Relaxed structures: SnGe3O8

In SnGe3O8, one Ge atom in 9 (site 3 of 3) was replaced by Al, Si or Bi. All runs used one cell of 36 atoms, in which the atoms and the lattice relaxed.

SnGe3O8 (Pmmm), relaxed in r2SCAN+D3(BJ)-ATM:
{"group": "Pmmm", "cell": {"a": 2.954, "b": 6.342, "c": 6.39}, "sites": [["Ge", "1a", 0, 0, 0], ["Ge", "1f", 0.5, 0.5, 0], ["Ge", "1g", 0, 0.5, 0.5], ["O", "2m", 0, 0.3071, 0], ["O", "2n", 0, 0.2101, 0.5], ["O", "2s", 0.5, 0, 0.183], ["O", "2t", 0.5, 0.5, 0.3058], ["Sn", "1d", 0.5, 0, 0.5]]}

Al substituting for Ge (site 3 of 3) in SnGe3O8 (Pmmm), 1 in 9, spin-polarized, relaxed in r2SCAN:
{"group": "Pmmm", "cell": {"a": 6.352, "b": 6.394, "c": 8.876}, "sites": [["Al", "1f", 0.5, 0.5, 0], ["Ge", "1a", 0, 0, 0], ["Ge", "1d", 0.5, 0, 0.5], ["Ge", "2q", 0, 0, 0.3334], ["Ge", "2s", 0.5, 0, 0.1679], ["Ge", "2t", 0.5, 0.5, 0.3313], ["O", "2i", 0.3072, 0, 0], ["O", "2k", 0.2125, 0.5, 0], ["O", "2n", 0, 0.183, 0.5], ["O", "2p", 0.5, 0.306, 0.5], ["O", "4u", 0, 0.1824, 0.1669], ["O", "4v", 0.5, 0.3026, 0.1687], ["O", "4w", 0.3063, 0, 0.3346], ["O", "4x", 0.2096, 0.5, 0.3328], ["Sn", "1g", 0, 0.5, 0.5], ["Sn", "2r", 0, 0.5, 0.1642]]}

Al substituting for Ge (site 3 of 3) in SnGe3O8 (Pmmm), 1 in 9, spin-polarized, relaxed in PBEsol:
{"group": "Pmmm", "cell": {"a": 6.374, "b": 6.412, "c": 8.916}, "sites": [["Al", "1f", 0.5, 0.5, 0], ["Ge", "1a", 0, 0, 0], ["Ge", "1d", 0.5, 0, 0.5], ["Ge", "2q", 0, 0, 0.3334], ["Ge", "2s", 0.5, 0, 0.1678], ["Ge", "2t", 0.5, 0.5, 0.331], ["O", "2i", 0.3074, 0, 0], ["O", "2k", 0.2123, 0.5, 0], ["O", "2n", 0, 0.1829, 0.5], ["O", "2p", 0.5, 0.3064, 0.5], ["O", "4u", 0, 0.1823, 0.1669], ["O", "4v", 0.5, 0.3033, 0.1682], ["O", "4w", 0.3066, 0, 0.3346], ["O", "4x", 0.209, 0.5, 0.3328], ["Sn", "1g", 0, 0.5, 0.5], ["Sn", "2r", 0, 0.5, 0.1641]]}

Al substituting for Ge (site 3 of 3) in SnGe3O8 (Pmmm), 1 in 9, spin-polarized, relaxed in r2SCAN+D3(BJ)-ATM:
{"group": "Pmmm", "cell": {"a": 6.34, "b": 6.382, "c": 8.866}, "sites": [["Al", "1f", 0.5, 0.5, 0], ["Ge", "1a", 0, 0, 0], ["Ge", "1d", 0.5, 0, 0.5], ["Ge", "2q", 0, 0, 0.3334], ["Ge", "2s", 0.5, 0, 0.1678], ["Ge", "2t", 0.5, 0.5, 0.3312], ["O", "2i", 0.3071, 0, 0], ["O", "2k", 0.2127, 0.5, 0], ["O", "2n", 0, 0.1831, 0.5], ["O", "2p", 0.5, 0.3058, 0.5], ["O", "4u", 0, 0.1825, 0.1669], ["O", "4v", 0.5, 0.3024, 0.1686], ["O", "4w", 0.3062, 0, 0.3346], ["O", "4x", 0.2097, 0.5, 0.3328], ["Sn", "1g", 0, 0.5, 0.5], ["Sn", "2r", 0, 0.5, 0.1642]]}

Si substituting for Ge (site 3 of 3) in SnGe3O8 (Pmmm), 1 in 9, relaxed in r2SCAN:
{"group": "Pmmm", "cell": {"a": 6.32, "b": 6.386, "c": 8.822}, "sites": [["Ge", "1a", 0, 0, 0], ["Ge", "1d", 0.5, 0, 0.5], ["Ge", "2q", 0, 0, 0.3329], ["Ge", "2s", 0.5, 0, 0.1647], ["Ge", "2t", 0.5, 0.5, 0.33], ["O", "2i", 0.3061, 0, 0], ["O", "2k", 0.2188, 0.5, 0], ["O", "2n", 0, 0.1829, 0.5], ["O", "2p", 0.5, 0.3053, 0.5], ["O", "4u", 0, 0.1834, 0.1661], ["O", "4v", 0.5, 0.3112, 0.1584], ["O", "4w", 0.3075, 0, 0.3317], ["O", "4x", 0.2101, 0.5, 0.3324], ["Si", "1f", 0.5, 0.5, 0], ["Sn", "1g", 0, 0.5, 0.5], ["Sn", "2r", 0, 0.5, 0.1644]]}

Si substituting for Ge (site 3 of 3) in SnGe3O8 (Pmmm), 1 in 9, relaxed in PBEsol:
{"group": "Pmmm", "cell": {"a": 6.344, "b": 6.406, "c": 8.86}, "sites": [["Ge", "1a", 0, 0, 0], ["Ge", "1d", 0.5, 0, 0.5], ["Ge", "2q", 0, 0, 0.3329], ["Ge", "2s", 0.5, 0, 0.1647], ["Ge", "2t", 0.5, 0.5, 0.3298], ["O", "2i", 0.3063, 0, 0], ["O", "2k", 0.2184, 0.5, 0], ["O", "2n", 0, 0.1828, 0.5], ["O", "2p", 0.5, 0.3059, 0.5], ["O", "4u", 0, 0.1833, 0.1661], ["O", "4v", 0.5, 0.3118, 0.158], ["O", "4w", 0.3078, 0, 0.3317], ["O", "4x", 0.2096, 0.5, 0.3323], ["Si", "1f", 0.5, 0.5, 0], ["Sn", "1g", 0, 0.5, 0.5], ["Sn", "2r", 0, 0.5, 0.1643]]}

Si substituting for Ge (site 3 of 3) in SnGe3O8 (Pmmm), 1 in 9, relaxed in r2SCAN+D3(BJ)-ATM:
{"group": "Pmmm", "cell": {"a": 6.308, "b": 6.373, "c": 8.813}, "sites": [["Ge", "1a", 0, 0, 0], ["Ge", "1d", 0.5, 0, 0.5], ["Ge", "2q", 0, 0, 0.3329], ["Ge", "2s", 0.5, 0, 0.1647], ["Ge", "2t", 0.5, 0.5, 0.33], ["O", "2i", 0.3059, 0, 0], ["O", "2k", 0.219, 0.5, 0], ["O", "2n", 0, 0.183, 0.5], ["O", "2p", 0.5, 0.3052, 0.5], ["O", "4u", 0, 0.1835, 0.1661], ["O", "4v", 0.5, 0.3109, 0.1584], ["O", "4w", 0.3074, 0, 0.3317], ["O", "4x", 0.2103, 0.5, 0.3324], ["Si", "1f", 0.5, 0.5, 0], ["Sn", "1g", 0, 0.5, 0.5], ["Sn", "2r", 0, 0.5, 0.1644]]}

Bi substituting for Ge (site 3 of 3) in SnGe3O8 (Pmmm), 1 in 9, relaxed in r2SCAN:
{"group": "Pmmm", "cell": {"a": 6.459, "b": 6.484, "c": 9.05}, "sites": [["Bi", "1f", 0.5, 0.5, 0], ["Ge", "1a", 0, 0, 0], ["Ge", "1g", 0, 0.5, 0.5], ["Ge", "2q", 0, 0, 0.3351], ["Ge", "2r", 0, 0.5, 0.1745], ["Ge", "2t", 0.5, 0.5, 0.3426], ["O", "2j", 0.1832, 0, 0.5], ["O", "2l", 0.308, 0.5, 0.5], ["O", "2m", 0, 0.3108, 0], ["O", "2o", 0.5, 0.1854, 0], ["O", "4u", 0, 0.3061, 0.3385], ["O", "4v", 0.5, 0.2094, 0.3358], ["O", "4w", 0.1818, 0, 0.1686], ["O", "4x", 0.2939, 0.5, 0.1892], ["Sn", "1d", 0.5, 0, 0.5], ["Sn", "2s", 0.5, 0, 0.1734]]}

Bi substituting for Ge (site 3 of 3) in SnGe3O8 (Pmmm), 1 in 9, relaxed in PBEsol:
{"group": "Pmmm", "cell": {"a": 6.483, "b": 6.505, "c": 9.087}, "sites": [["Bi", "1f", 0.5, 0.5, 0], ["Ge", "1a", 0, 0, 0], ["Ge", "1g", 0, 0.5, 0.5], ["Ge", "2q", 0, 0, 0.335], ["Ge", "2r", 0, 0.5, 0.174], ["Ge", "2t", 0.5, 0.5, 0.3426], ["O", "2j", 0.183, 0, 0.5], ["O", "2l", 0.3082, 0.5, 0.5], ["O", "2m", 0, 0.3111, 0], ["O", "2o", 0.5, 0.1857, 0], ["O", "4u", 0, 0.3066, 0.3381], ["O", "4v", 0.5, 0.209, 0.3358], ["O", "4w", 0.1818, 0, 0.1684], ["O", "4x", 0.295, 0.5, 0.188], ["Sn", "1d", 0.5, 0, 0.5], ["Sn", "2s", 0.5, 0, 0.1734]]}

Bi substituting for Ge (site 3 of 3) in SnGe3O8 (Pmmm), 1 in 9, relaxed in r2SCAN+D3(BJ)-ATM:
{"group": "Pmmm", "cell": {"a": 6.445, "b": 6.47, "c": 9.041}, "sites": [["Bi", "1f", 0.5, 0.5, 0], ["Ge", "1a", 0, 0, 0], ["Ge", "1g", 0, 0.5, 0.5], ["Ge", "2q", 0, 0, 0.3351], ["Ge", "2r", 0, 0.5, 0.1745], ["Ge", "2t", 0.5, 0.5, 0.3426], ["O", "2j", 0.1833, 0, 0.5], ["O", "2l", 0.3077, 0.5, 0.5], ["O", "2m", 0, 0.3106, 0], ["O", "2o", 0.5, 0.1853, 0], ["O", "4u", 0, 0.3059, 0.3385], ["O", "4v", 0.5, 0.2096, 0.3359], ["O", "4w", 0.1818, 0, 0.1685], ["O", "4x", 0.2937, 0.5, 0.1892], ["Sn", "1d", 0.5, 0, 0.5], ["Sn", "2s", 0.5, 0, 0.1735]]}
